MgGeAl2In2O8 (Cm)

This crystal was modelled from MgGeIn4S8 (R3m) by replacing 50% of the In by Al in an ordered pattern, then replacing S by O.

Method
Structure relaxed by r2SCAN in the program VASP. Also run on that structure: the hybrid HSE06 (VASP). Relaxed separately: PBEsol (VASP).

Computing times, on virtual CPUs of a shared AMD EPYC server
Method | k-points | One run
r2SCAN (VASP) | 6×6×6 | 2.8 min on 12 CPUs
PBEsol (VASP) | 6×6×6 | 2.9 min on 8 CPUs
HSE06 (VASP) | 3×3×3 | 14 min on 16 CPUs
One run is the wall time to compute the 14-atom cell from scratch, at fixed geometry with those k-points, plus any analysis of its bands, orbitals and charges, which differs between methods.

Properties
Band gap (eV): r2SCAN gives 2.18, HSE06 gives 2.87, PBEsol gives 1.64
Formation energy (eV/atom): r2SCAN gives −2.286, PBEsol gives −2.129
Volume per atom (Å³): r2SCAN gives 11.41, PBEsol gives 11.42
Harmonic-mean electron mass (m_e): r2SCAN gives 1.174, PBEsol gives 1.517
Harmonic-mean hole mass (m_e): r2SCAN gives 1.69, PBEsol gives 1.66

In r2SCAN the gap is indirect; the valence edge is mainly O p.

Stability
At 0 K, the machine-learned potential MACE-MPA-0 finds no imaginary vibration at the zone centre.

Structure
The crystal is monoclinic (Cm). Its primitive cell in extended XYZ format, in Å:
14
Lattice="3.274 1.8902 4.7513 -3.0306 1.8831 4.6013 0.1155 -3.5662 4.6013" pbc="T T T"
Mg 0.023 0.013 0.307
O -0.023 -0.013 5.186
O 0.42 0.242 12.193
O 1.689 -0.494 9.856
O 0.417 1.71 9.856
O -1.082 -0.624 9.802
O -1.65 0.938 7.261
O -0.013 -1.898 7.261
O 2.102 1.214 7.024
Ge 0.294 0.17 8.773
Al 0.024 0.014 3.357
Al -1.476 -0.852 6.33
In 1.702 -0.807 6.557
In 0.152 1.878 6.557

Mg has 5 O at 2.07 to 2.40 Å; In has 6 O at 2.11 to 2.34 Å; Ge has 3 O at 1.89 Å.